Crystal record: Ti2Nb2MnFe7 (P3m1)

Ti2Nb2MnFe7 was built from TiNbFe4 (P63mc; itself made from NbFe2 by substitution) by replacing 12.5% of the Fe by Mn in an ordered pattern.

VASP relaxed the cell in LDA, with PBE PAW potentials (Ti_sv, Mn_pv, Fe, Nb_sv), a 500 eV cutoff, Gaussian smearing of 0.1 eV. A copy was also relaxed with the machine-learned potential PET-OMat-S.

Computing times, on virtual CPUs of a shared server
Method | k-points | One run
LDA (VASP) | 8×8×4 | 5 min on 8 CPUs
PET-OMat-S | n/a | under 1 s on 1 CPU
One run is the wall time to compute the 12-atom cell from scratch, at fixed geometry with those k-points, plus any analysis of its bands, orbitals and charges, which differs between methods.

The density of states is a broadened average over interpolated bands, and can be 20% or more from the value at the Fermi level itself. The formation energy's elemental references include antiferromagnetic fcc Mn. Bulk Ti2Nb2MnFe7 was computed with parallel spins. At its relaxed geometry under LDA, one antiparallel start ends within 15 meV per magnetic atom, so the true order is left open.

The crystal is trigonal, P3m1 (No. 156), with a = 4.647 Å, c = 7.566 Å. Its sites are Ti 1a (0, 0, 0.064), 1b (1/3, 2/3, 0.562); Mn 1c (2/3, 1/3, 0.003); Fe 1c (2/3, 1/3, 0.503), 3d (0.0089, 0.5044, 0.250), 3d (0.3247, 0.1624, 3/4); Nb 1b (1/3, 2/3, 0.934), 1a (0, 0, 0.434).

Property | Method and value
Formation energy (eV/atom) | LDA gives −0.357, PET-OMat-S gives −0.218
Spin moment per atom (μB) | LDA gives 0.18
Volume per atom (Å³) | LDA gives 11.79, PET-OMat-S gives 12.81
Bulk modulus (GPa) | PET-OMat-S gives 117
Density of states within 0.4 eV of E_F (states/eV per atom) | LDA gives 1.37

It has no band gap in LDA, and the states at the Fermi level are mainly Fe d. PBEsol in the program GPAW has no result, as it didn't converge within the allowed steps.

At 0 K, PET-OMat-S finds no imaginary vibration in a supercell of 48 atoms.